Magnetic moments of Fe7Zn5C3 (Pmma)

The starting structure is that of Rh7Zn5B3 (Pmma), with Rh replaced by Fe, and B replaced by C.

Method
VASP relaxed the atoms and the lattice in PBE, with PBE PAW potentials (C, Fe_pv, Zn), a 520 eV cutoff, Gaussian smearing of 0.1 eV and 3×10×2 k-points along the computed cell's own vectors. The spins are collinear and spin–orbit coupling is left out, so no moment has an orbital part. An atom's moment is the part within a sphere round it, so the atoms' moments needn't add up to the cell's. In a test, such moments on V to Ni lay typically 0.2 to 0.4 μB from measured ordered moments. In a test, a search of spin orders like the one below ended with antiparallel spins for three in four known antiferromagnets, and with parallel ones for seven in eight ferromagnets.

Computing times, on virtual CPUs of a shared Intel Xeon server
Method | k-points | Work | Runs | Total CPU time
PBE (VASP) | 3×10×2 | 1 cell of 30 atoms, relaxed | 5 | 12 h
A total includes any relaxation, mostly from another method's geometry, and further runs for band edges, spin states, other properties or references, whose cells and meshes can differ.

The PBE formation energy is against the pure elements, each relaxed by the same method, and has no fitted corrections. In a test on known compounds, such values lay typically 0.05 eV per atom from measured enthalpies, and over 0.18 in one case of ten.

Structure
The crystal is orthorhombic (Pmma). Its 30-atom cell in POSCAR format:
Fe7Zn5C3
1.0
10.0633 0 0
0 2.6182 0
0 0 12.2283
C Fe Zn
6 14 10
Direct
0.75 0.5 0.0566
0.25 0.5 0.9434
0.8787 0.5 0.5694
0.1213 0.5 0.4306
0.3787 0.5 0.4306
0.6213 0.5 0.5694
0 0 0.5
0.5 0 0.5
0.75 0 0.1775
0.25 0 0.8225
0.75 0 0.5096
0.25 0 0.4904
0.8765 0 0.9982
0.1235 0 0.0018
0.3765 0 0.0018
0.6235 0 0.9982
0.8804 0 0.6846
0.1196 0 0.3154
0.3804 0 0.3154
0.6196 0 0.6846
0.75 0.5 0.8359
0.25 0.5 0.1641
0.4921 0.5 0.8452
0.5079 0.5 0.1548
0.9921 0.5 0.1548
0.0079 0.5 0.8452
0.3774 0.5 0.6575
0.6226 0.5 0.3425
0.8774 0.5 0.3425
0.1226 0.5 0.6575

Spin moments in μB, in the same order of atoms:
PBE: −0.11 −0.11 −0.05 −0.05 −0.05 −0.05 −0.04 −0.04 1.77 1.77 0.49 0.49 1.47 1.47 1.47 1.47 1.55 1.55 1.55 1.55 −0.04 −0.04 −0.04 −0.04 −0.04 −0.04 −0.03 −0.03 −0.03 −0.03

Results
Net spin moment of the 30-atom cell: PBE gives 15.53 μB
Formation energy: PBE gives 0.102 eV/atom
Volume: PBE gives 10.74 Å³ per atom

In PBE the state given has parallel spins, and no gap or one of under 0.1 eV. Its spins started with sizes of 3 μB on Fe. The crystal was first relaxed from a start with parallel spins, and two other patterns of signs were then tried at that geometry. The first state is the one given. The nearest other had antiparallel spins that don't cancel, with a net moment of 8.61 μB for this cell, and lay within 1 meV per atom of Fe of it, above or below. So small a difference leaves the true order open. The relaxation kept the symmetry of the atoms and their starting spins. Any distortions of under 0.02 Å were then averaged out.

As the formation energy is positive, the crystal is unstable against its elements in this method.